Relaxed structures: PtAuAg2

Films of PtAuAg2 with (110) faces were cut to different thicknesses. Each has the bulk's composition, and bare surfaces. Indices refer to the conventional cell of the ordered crystal (Pmm2). The in-plane lattice was held at the bulk's, and all atoms relaxed.

The (110) surface of PtAuAg2 (Pmm2), 4.6 Å film, relaxed in r2SCAN:
8
Lattice="5.7691 0 0 0 4.9715 0 0 0 15.3055" pbc="T T F"
Au 4.357 0.843 6.409
Ag 1.437 0.857 6.422
Ag 2.881 3.35 6.426
Pt 5.744 3.339 6.606
Pt 5.744 1.754 8.7
Ag 2.881 1.743 8.88
Ag 1.437 4.236 8.883
Au 4.357 4.25 8.897

The (110) surface of PtAuAg2 (Pmm2), 4.6 Å film, relaxed in PBEsol:
8
Lattice="5.713 0 0 0 4.918 0 0 0 15.3055" pbc="T T F"
Ag 1.422 0.85 6.443
Au 4.314 0.839 6.438
Ag 2.851 3.316 6.45
Pt 5.691 3.304 6.603
Pt 5.691 1.734 8.703
Ag 2.851 1.722 8.855
Ag 1.422 4.189 8.862
Au 4.314 4.199 8.868

The (110) surface of PtAuAg2 (Pmm2), 6.9 Å film, relaxed in r2SCAN:
12
Lattice="5.7691 0 0 0 4.9715 0 0 0 17.6111" pbc="T T F"
Ag 1.43 0.819 6.417
Ag 2.874 3.317 6.374
Au 4.36 0.811 6.465
Pt 5.745 3.236 6.587
Pt 0.032 1.738 8.806
Ag 2.879 1.738 8.806
Ag 1.447 4.224 8.806
Au 4.312 4.224 8.806
Pt 5.745 0.241 11.025
Au 4.36 2.665 11.146
Ag 2.874 0.159 11.237
Ag 1.43 2.658 11.194

The (110) surface of PtAuAg2 (Pmm2), 6.9 Å film, relaxed in PBEsol:
12
Lattice="5.713 0 0 0 4.918 0 0 0 17.6111" pbc="T T F"
Ag 1.418 0.829 6.448
Ag 2.847 3.299 6.405
Au 4.317 0.824 6.485
Pt 5.692 3.233 6.596
Pt 0.022 1.72 8.806
Ag 2.849 1.72 8.806
Ag 1.433 4.179 8.806
Au 4.272 4.179 8.806
Pt 5.692 0.206 11.015
Au 4.317 2.616 11.126
Ag 2.847 0.14 11.206
Ag 1.418 2.61 11.163

The (110) surface of PtAuAg2 (Pmm2), 9.2 Å film, relaxed in r2SCAN:
16
Lattice="5.7691 0 0 0 4.9715 0 0 0 19.9166" pbc="T T F"
Ag 1.417 0.811 6.402
Ag 2.865 3.304 6.356
Au 4.354 0.789 6.454
Pt 5.731 3.222 6.576
Pt 0.03 1.702 8.82
Ag 2.883 1.728 8.762
Ag 1.449 4.209 8.779
Au 4.339 4.211 8.814
Pt 0.03 0.158 11.096
Ag 1.449 2.622 11.138
Au 4.339 2.621 11.103
Ag 2.883 0.132 11.155
Pt 5.731 3.61 13.34
Ag 1.417 1.049 13.515
Au 4.354 1.071 13.463
Ag 2.865 3.528 13.561

The (110) surface of PtAuAg2 (Pmm2), 9.2 Å film, relaxed in PBEsol:
16
Lattice="5.713 0 0 0 4.918 0 0 0 19.9166" pbc="T T F"
Ag 1.407 0.83 6.445
Ag 2.841 3.297 6.403
Au 4.314 0.813 6.487
Pt 5.681 3.229 6.601
Pt 0.021 1.698 8.827
Ag 2.852 1.718 8.775
Ag 1.434 4.175 8.794
Au 4.294 4.177 8.822
Pt 0.021 0.142 11.09
Ag 2.852 0.122 11.142
Ag 1.434 2.583 11.123
Au 4.294 2.581 11.095
Pt 5.681 3.529 13.316
Au 4.314 1.027 13.43
Ag 1.407 1.01 13.472
Ag 2.841 3.461 13.513
